Relaxed structures: Ga3As2Sb

Films of Ga3As2Sb with (100) faces were cut to different thicknesses. Each has the bulk's composition, and bare surfaces. Indices refer to the conventional cell of the ordered crystal (Imm2). On the cubic axes of the simpler crystal in which As and Sb aren't told apart, (100) is of the type {110}. The in-plane lattice was held at the bulk's, and all atoms relaxed.

The (100) surface of Ga3As2Sb (Imm2), 4.1 Å film, relaxed in PBEsol (GPAW):
12
Lattice="12.3667 0 0 0 5.8195 0 0 0 15.0652" pbc="T T F"
Sb 0 1.688 6.056
As 4.153 1.677 6.318
As 8.213 1.677 6.318
Ga 2.131 2.72 7.218
Ga 10.235 2.72 7.218
Ga 6.183 2.613 7.334
Ga 0 5.522 7.732
Ga 4.052 5.63 7.847
Ga 8.315 5.63 7.847
As 2.03 4.587 8.747
As 10.337 4.587 8.747
Sb 6.183 4.597 9.009

The (100) surface of Ga3As2Sb (Imm2), 6.2 Å film, relaxed in PBEsol (GPAW):
18
Lattice="12.3667 0 0 0 5.8195 0 0 0 17.1303" pbc="T T F"
Sb 0 1.41 6.172
As 4.112 1.423 6.299
As 8.255 1.423 6.299
Ga 6.183 2.58 6.889
Ga 2.15 2.739 6.92
Ga 10.217 2.739 6.92
Ga 0 0.173 8.565
Ga 4.028 0.351 8.565
Ga 8.339 0.351 8.565
As 2.081 4.586 8.565
Sb 6.183 4.608 8.565
As 10.286 4.586 8.565
Ga 6.183 2.58 10.242
Ga 2.15 2.739 10.211
Ga 10.217 2.739 10.211
As 4.112 1.423 10.832
As 8.255 1.423 10.832
Sb 0 1.41 10.958

The (100) surface of Ga3As2Sb (Imm2), 8.3 Å film, relaxed in PBEsol (GPAW):
24
Lattice="12.3667 0 0 0 5.8195 0 0 0 19.1955" pbc="T T F"
Sb 0 1.444 6.111
As 4.117 1.412 6.292
As 8.249 1.412 6.292
Ga 6.183 2.524 6.984
Ga 2.155 2.667 7.027
Ga 10.212 2.667 7.027
Ga 0 0.041 8.378
Ga 4.038 0.232 8.471
Ga 8.328 0.232 8.471
As 2.083 4.521 8.626
As 10.284 4.521 8.626
Sb 6.183 4.515 8.65
Sb 0 1.605 10.545
As 4.1 1.611 10.57
As 8.266 1.611 10.57
Ga 2.145 3.141 10.725
Ga 10.222 3.141 10.725
Ga 6.183 2.95 10.818
Ga 0 5.434 12.212
Ga 4.028 5.577 12.169
Ga 8.338 5.577 12.169
As 2.066 4.322 12.904
As 10.301 4.322 12.904
Sb 6.183 4.353 13.084
